Crystal record: YAgO2 (C2/m)

YAgO2 was derived from LaCuO2 (R-3m) by replacing La by Y, then replacing Cu by Ag.

r2SCAN: meta-GGA DFT (our DFT code), gave the structure
HSE06: hybrid DFT (Quantum ESPRESSO), at the r2SCAN geometry
PBEsol: plane-wave DFT (our DFT code), relaxed for itself
RPA@r2SCAN: random-phase approximation (VASP), at the r2SCAN geometry

Computing times, on virtual CPUs of a shared Intel Xeon server
Method | k-points | One run
r2SCAN (our DFT code) | 9×9×5 | 62 s on 1 CPU
PBEsol (our DFT code) | 9×9×5 | 32 s on 1 CPU
r2SCAN+D3(BJ)-ATM (our DFT code) | 9×9×5 | 39 s on 1 CPU
SCAN+rVV10 (VASP) | 9×9×5 | not given
B1WC (VASP) | 5×5×3 | not given
HSE06 (Quantum ESPRESSO) | 5×5×3 | not given
RPA@r2SCAN (VASP) | n/a | not given
HSE06+BSE (VASP) | 8×8×4 | not given
One run is the wall time to compute the 4-atom cell from scratch, at fixed geometry with those k-points, plus any analysis of its bands, orbitals and charges, which differs between methods. The time of a method with +BSE in its name includes its semilocal bands and screening, but not the run whose gap it borrows. The RPA's time for a cell covers about twenty starts of its program, on the primitive cell and several k-meshes, which count as one run.

To within 0.02 Å, the relaxed crystal has the higher symmetry R-3m. In a test of crystals so near a higher symmetry, about one in twenty had stopped over 1 meV per atom short of its minimum. The RPA's numerical error is about 5 meV per atom in a crystal with a clear gap and 15 in one without, or at times three times that, so it doesn't resolve smaller differences.

Monoclinic, C2/m (No. 12), with a = 6.068 Å, b = 3.503 Å, c = 6.528 Å, β = 108.1°
O 4i (0.389, 0, 0.168)
Ag 2d (0, 1/2, 1/2)
Y 2a (0, 0, 0)

Y has 6 O at 2.28 Å.

Property | Method and value
Band gap (eV) | r2SCAN gives 2.86, HSE06 gives 3.78, PBEsol gives 2.56
Formation energy (eV/atom) | r2SCAN gives −2.491, PBEsol gives −2.307, RPA@r2SCAN gives −2.495
Volume per atom (Å³) | r2SCAN gives 16.49, PBEsol gives 16.15
Mean static permittivity | r2SCAN gives 9.9, PBEsol gives 10.7
Bulk modulus (GPa) | PBEsol gives 117
Harmonic-mean electron mass (m_e) | r2SCAN gives 0.614, PBEsol gives 0.605
Long-wavelength refractive index | r2SCAN gives 2.14, PBEsol gives 2.27
Shear modulus (GPa) | PBEsol gives 31
Highest TO phonon at Γ (cm⁻¹) | r2SCAN gives 609, PBEsol gives 610

In r2SCAN the gap is indirect; the valence edge is mainly Ag d and O p. Excitons were added by the Bethe-Salpeter equation (HSE06+BSE, in VASP), on r2SCAN bands moved rigidly to the gap of HSE06. In tests, such excitons' binding energies lay 10 to 90% above those of published calculations. The ions are held still. In a polar crystal their screening weakens the real binding, at times severalfold if it is well under 1 eV. The equation's k-mesh and limited bands can put its refractive index 5% off, or 10% near the absorption edge. HSE06's gap is often 1 to 3 eV too narrow in a wide-gap crystal, and about 1 eV in a thin film, which puts the excitons too low by as much, and an index up to 15% too high. In HSE06+BSE, the lowest direct exciton's binding energy is 0.60 eV, the lowest bright exciton's energy is 3.86 eV and the mean refractive index at 589 nm is 2.37. The binding energy counts from the smallest direct gap, and that exciton is dark or weak.

At 0 K, r2SCAN finds no imaginary vibration at the zone centre.